Relaxed structures: WRe2

One point defect at a time was put into WRe2: W-on-Re antisite (next to 9 Re and 3 W); W vacancy; H interstitial. The perfect cell has 24 atoms. Its lattice was held, and the atoms relaxed.

A neutral W-on-Re antisite (next to 9 Re and 3 W) in WRe2 (P-3m1), 24-atom cell, relaxed in PBEsol (VASP):
{"group": "P3m1", "cell": {"a": 5.539, "c": 13.59}, "sites": [["Re", "1b", "1/3", "2/3", 0.1624], ["Re", "1c", "2/3", "1/3", 0.4995], ["Re", "1c", "2/3", "1/3", 0.9993], ["Re", "3d", 0.1672, 0.3345, 0.4997], ["Re", "3d", 0.1682, 0.3364, 0.0021], ["Re", "3d", 0.334, 0.167, 0.1628], ["Re", "3d", 0.5002, 0.0004, 0.8374], ["W", "1a", 0, 0, 0.3328], ["W", "1a", 0, 0, 0.8376], ["W", "1b", "1/3", "2/3", 0.6684], ["W", "3d", 0.3346, 0.1673, 0.6652], ["W", "3d", 0.5, 0.0001, 0.3329]]}

A neutral W vacancy in WRe2 (P-3m1), 24-atom cell, relaxed in PBEsol (VASP):
{"group": "P3", "cell": {"a": 5.539, "c": 13.59}, "sites": [["Re", "1a", 0, 0, 0.1623], ["Re", "1b", "1/3", "2/3", 0.5113], ["Re", "1b", "1/3", "2/3", 0.9971], ["Re", "1c", "2/3", "1/3", 0.8333], ["Re", "3d", 0.0006, 0.5024, 0.1621], ["Re", "3d", 0.1388, 0.8094, 0.8337], ["Re", "3d", 0.3259, 0.1947, 0.5058], ["Re", "3d", 0.333, 0.1577, 0.0007], ["W", "1c", "2/3", "1/3", 0.3363], ["W", "3d", 0.1579, 0.3347, 0.3348], ["W", "3d", 0.3973, 0.0045, 0.6691]]}

A neutral H interstitial in WRe2 (P-3m1), 24-atom cell, relaxed in PBEsol (VASP):
{"group": "P3m1", "cell": {"a": 5.539, "c": 13.59}, "sites": [["H", "1a", 0, 0, 0.7555], ["Re", "1a", 0, 0, 0.4998], ["Re", "1a", 0, 0, 0.9996], ["Re", "1b", "1/3", "2/3", 0.8365], ["Re", "1c", "2/3", "1/3", 0.1628], ["Re", "3d", 0.1665, 0.333, 0.1626], ["Re", "3d", 0.3399, 0.1699, 0.8394], ["Re", "3d", 0.5001, 0.0002, 0.0009], ["Re", "3d", 0.5003, 0.0007, 0.4989], ["W", "1b", "1/3", "2/3", 0.3319], ["W", "1c", "2/3", "1/3", 0.6677], ["W", "3d", 0.1681, 0.3362, 0.6656], ["W", "3d", 0.3332, 0.1666, 0.3322]]}
